Relaxed structures: V2Ru

In V2Ru, every V atom was replaced by Ti, Cr, Mo or W. Each began in the structure of V2Ru, and the atoms and the lattice relaxed within its symmetry.

V2Ru (P-3m1), relaxed in PBEsol:
{"group": "P-3m1", "cell": {"a": 4.186, "c": 5.123}, "sites": [["Ru", "2d", "1/3", "2/3", 0.6663], ["V", "1a", 0, 0, 0], ["V", "1b", 0, 0, 0.5], ["V", "2d", "1/3", "2/3", 0.1603]]}

V2Ru (P-3m1), relaxed in r2SCAN+rVV10:
{"group": "P-3m1", "cell": {"a": 4.2, "c": 5.142}, "sites": [["Ru", "2d", "1/3", "2/3", 0.6663], ["V", "1a", 0, 0, 0], ["V", "1b", 0, 0, 0.5], ["V", "2d", "1/3", "2/3", 0.1607]]}

V2Ru (P-3m1), relaxed in HSE06:
{"group": "P-3m1", "cell": {"a": 4.185, "c": 5.132}, "sites": [["Ru", "2d", "1/3", "2/3", 0.6655], ["V", "1a", 0, 0, 0], ["V", "1b", 0, 0, 0.5], ["V", "2d", "1/3", "2/3", 0.1593]]}

Ti2Ru (P-3m1), spin-polarized, relaxed in r2SCAN:
{"group": "P-3m1", "cell": {"a": 4.405, "c": 5.433}, "sites": [["Ru", "2d", "1/3", "2/3", 0.673], ["Ti", "1a", 0, 0, 0], ["Ti", "1b", 0, 0, 0.5], ["Ti", "2d", "1/3", "2/3", 0.1787]]}

Ti2Ru (P-3m1), spin-polarized, relaxed in PBEsol:
{"group": "P-3m1", "cell": {"a": 4.377, "c": 5.328}, "sites": [["Ru", "2d", "1/3", "2/3", 0.6737], ["Ti", "1a", 0, 0, 0], ["Ti", "1b", 0, 0, 0.5], ["Ti", "2d", "1/3", "2/3", 0.1782]]}

Ti2Ru (P-3m1), spin-polarized, relaxed in r2SCAN+rVV10:
{"group": "P-3m1", "cell": {"a": 4.393, "c": 5.416}, "sites": [["Ru", "2d", "1/3", "2/3", 0.673], ["Ti", "1a", 0, 0, 0], ["Ti", "1b", 0, 0, 0.5], ["Ti", "2d", "1/3", "2/3", 0.1785]]}

Ti2Ru (P-3m1), spin-polarized, relaxed in HSE06:
{"group": "P-3m1", "cell": {"a": 4.389, "c": 5.435}, "sites": [["Ru", "2d", "1/3", "2/3", 0.6702], ["Ti", "1a", 0, 0, 0], ["Ti", "1b", 0, 0, 0.5], ["Ti", "2d", "1/3", "2/3", 0.1781]]}

Cr2Ru (P-3m1), spin-polarized, relaxed in r2SCAN (doubtful):
{"group": "P-3m1", "cell": {"a": 4.218, "c": 5.146}, "sites": [["Cr", "1a", 0, 0, 0], ["Cr", "1b", 0, 0, 0.5], ["Cr", "2d", "1/3", "2/3", 0.152], ["Ru", "2d", "1/3", "2/3", 0.6552]]}

Cr2Ru (P-3m1), spin-polarized, relaxed in PBEsol (doubtful):
{"group": "P-3m1", "cell": {"a": 4.094, "c": 5.038}, "sites": [["Cr", "1a", 0, 0, 0], ["Cr", "1b", 0, 0, 0.5], ["Cr", "2d", "1/3", "2/3", 0.1429], ["Ru", "2d", "1/3", "2/3", 0.6545]]}

Cr2Ru (P-3m1), spin-polarized, relaxed in r2SCAN+rVV10 (doubtful):
{"group": "P-3m1", "cell": {"a": 4.199, "c": 5.126}, "sites": [["Cr", "1a", 0, 0, 0], ["Cr", "1b", 0, 0, 0.5], ["Cr", "2d", "1/3", "2/3", 0.152], ["Ru", "2d", "1/3", "2/3", 0.6555]]}

Mo2Ru (P-3m1), unstable to distortion according to a learned potential, relaxed in r2SCAN:
{"group": "P-3m1", "cell": {"a": 4.379, "c": 5.434}, "sites": [["Mo", "1a", 0, 0, 0], ["Mo", "1b", 0, 0, 0.5], ["Mo", "2d", "1/3", "2/3", 0.1486], ["Ru", "2d", "1/3", "2/3", 0.6391]]}

Mo2Ru (P-3m1), unstable to distortion according to a learned potential, relaxed in PBEsol:
{"group": "P-3m1", "cell": {"a": 4.357, "c": 5.395}, "sites": [["Mo", "1a", 0, 0, 0], ["Mo", "1b", 0, 0, 0.5], ["Mo", "2d", "1/3", "2/3", 0.1485], ["Ru", "2d", "1/3", "2/3", 0.639]]}

Mo2Ru (P-3m1), unstable to distortion according to a learned potential, relaxed in r2SCAN+rVV10:
{"group": "P-3m1", "cell": {"a": 4.37, "c": 5.418}, "sites": [["Mo", "1a", 0, 0, 0], ["Mo", "1b", 0, 0, 0.5], ["Mo", "2d", "1/3", "2/3", 0.1489], ["Ru", "2d", "1/3", "2/3", 0.6397]]}

Mo2Ru (P-3m1), unstable to distortion according to a learned potential, relaxed in HSE06:
{"group": "P-3m1", "cell": {"a": 4.35, "c": 5.415}, "sites": [["Mo", "1a", 0, 0, 0], ["Mo", "1b", 0, 0, 0.5], ["Mo", "2d", "1/3", "2/3", 0.1466], ["Ru", "2d", "1/3", "2/3", 0.6388]]}

W2Ru (P-3m1), unstable to distortion according to a learned potential, relaxed in r2SCAN:
{"group": "P-3m1", "cell": {"a": 4.402, "c": 5.455}, "sites": [["Ru", "2d", "1/3", "2/3", 0.6383], ["W", "1a", 0, 0, 0], ["W", "1b", 0, 0, 0.5], ["W", "2d", "1/3", "2/3", 0.1514]]}

W2Ru (P-3m1), unstable to distortion according to a learned potential, relaxed in PBEsol:
{"group": "P-3m1", "cell": {"a": 4.385, "c": 5.427}, "sites": [["Ru", "2d", "1/3", "2/3", 0.6384], ["W", "1a", 0, 0, 0], ["W", "1b", 0, 0, 0.5], ["W", "2d", "1/3", "2/3", 0.1513]]}

W2Ru (P-3m1), unstable to distortion according to a learned potential, relaxed in r2SCAN+rVV10:
{"group": "P-3m1", "cell": {"a": 4.391, "c": 5.438}, "sites": [["Ru", "2d", "1/3", "2/3", 0.6389], ["W", "1a", 0, 0, 0], ["W", "1b", 0, 0, 0.5], ["W", "2d", "1/3", "2/3", 0.1515]]}

W2Ru (P-3m1), unstable to distortion according to a learned potential, relaxed in HSE06:
{"group": "P-3m1", "cell": {"a": 4.383, "c": 5.449}, "sites": [["Ru", "2d", "1/3", "2/3", 0.637], ["W", "1a", 0, 0, 0], ["W", "1b", 0, 0, 0.5], ["W", "2d", "1/3", "2/3", 0.1508]]}

W2Ru (P-3m1), held on the lattice of V2Ru, relaxed in r2SCAN:
{"group": "P-3m1", "cell": {"a": 4.21, "c": 5.155}, "sites": [["Ru", "2d", "1/3", "2/3", 0.6448], ["W", "1a", 0, 0, 0], ["W", "1b", 0, 0, 0.5], ["W", "2d", "1/3", "2/3", 0.1526]]}

W2Ru (P-3m1), held on the lattice of V2Ru, relaxed in PBEsol:
{"group": "P-3m1", "cell": {"a": 4.186, "c": 5.123}, "sites": [["Ru", "2d", "1/3", "2/3", 0.6453], ["W", "1a", 0, 0, 0], ["W", "1b", 0, 0, 0.5], ["W", "2d", "1/3", "2/3", 0.1528]]}

W2Ru (P-3m1), held on the lattice of V2Ru, relaxed in r2SCAN+rVV10:
{"group": "P-3m1", "cell": {"a": 4.2, "c": 5.142}, "sites": [["Ru", "2d", "1/3", "2/3", 0.6452], ["W", "1a", 0, 0, 0], ["W", "1b", 0, 0, 0.5], ["W", "2d", "1/3", "2/3", 0.1527]]}

W2Ru (P-3m1), held on the lattice of V2Ru, relaxed in HSE06:
{"group": "P-3m1", "cell": {"a": 4.185, "c": 5.132}, "sites": [["Ru", "2d", "1/3", "2/3", 0.6431], ["W", "1a", 0, 0, 0], ["W", "1b", 0, 0, 0.5], ["W", "2d", "1/3", "2/3", 0.1511]]}
